Tetragonal NbPd6Ga from first principles

This crystal was modelled from NbNi6Ga (P4/mmm) by replacing Ni by Pd.

The geometry is from PBEsol (our DFT code, 420 eV cutoff) under symmetry constraints. Values from the machine-learned potential MACE-MPA-0 and BEEF-vdW (VASP) follow a separate relaxation.

Computing times, on virtual CPUs of a shared AMD EPYC server
Method | k-points | One run
PBEsol (our DFT code) | 10×10×5 | 30 s on 1 CPU
BEEF-vdW (VASP) | 10×10×5 | not given
r2SCAN (our DFT code) | 10×10×5 | 84 s on 2 CPUs
HSE06 (our DFT code) | 8×8×4 | 40 s on 6 CPUs
MACE-MPA-0 | n/a | under 1 s on 1 CPU
One run is the wall time to compute the 8-atom cell from scratch, at fixed geometry with those k-points, plus any analysis of its bands, orbitals and charges, which differs between methods.

The resistivity is only the part that phonons cause in a perfect, ordered crystal, by the Boltzmann equation with harmonic phonons and no thermal expansion. In tests, half of 74 compounds measured 1.1 to 2 times r2SCAN's value, or 1.2 to 2.1 times PBEsol's, in part from their defects. A quarter measured more, carbides often several times as much, and a few about a third less than was computed. The mean over directions is the inverse of the mean conductivity, and is near a polycrystal's value. BEEF-vdW is a GGA with nonlocal correlation for dispersion forces, fitted with surface chemistry in mind. The density of states is a broadened average over interpolated bands, and can be 20% or more from the value at the Fermi level itself.

Property | PBEsol | MACE-MPA-0 | BEEF-vdW
Formation energy (eV/atom) | −0.518 | −0.492 | −0.452
Volume per atom (Å³) | 14.67 | 15.45 | 15.65
Resistivity from phonons at 300 K (mean over directions), in μΩ cm | 26.0 | n/a | n/a
Bulk modulus (GPa) | 205 | 179 | n/a
Density of states at E_F (states/eV per atom) | 0.21 | n/a | 0.31
Shear modulus (GPa) | 90 | 80 | n/a
Debye temperature from elasticity (K) | 383 | 363 | n/a
Highest phonon at Γ (cm⁻¹) | 227 | 207 | n/a

It has no band gap in PBEsol, and the states at the Fermi level are mainly Pd d and Nb d. It has none in HSE06 either.

At 0 K, PBEsol finds no imaginary vibration in a supercell of 144 atoms.

The crystal is tetragonal (P4/mmm). Its primitive cell in POSCAR format:
NbPd6Ga
1.0
3.8898 0 0
0 3.8898 0
0 0 7.7573
Pd Ga Nb
6 1 1
Direct
0.5 0.5 0
0.5 0.5 0.5
0 0.5 0.2475
0 0.5 0.7525
0.5 0 0.2475
0.5 0 0.7525
0 0 0.5
0 0 0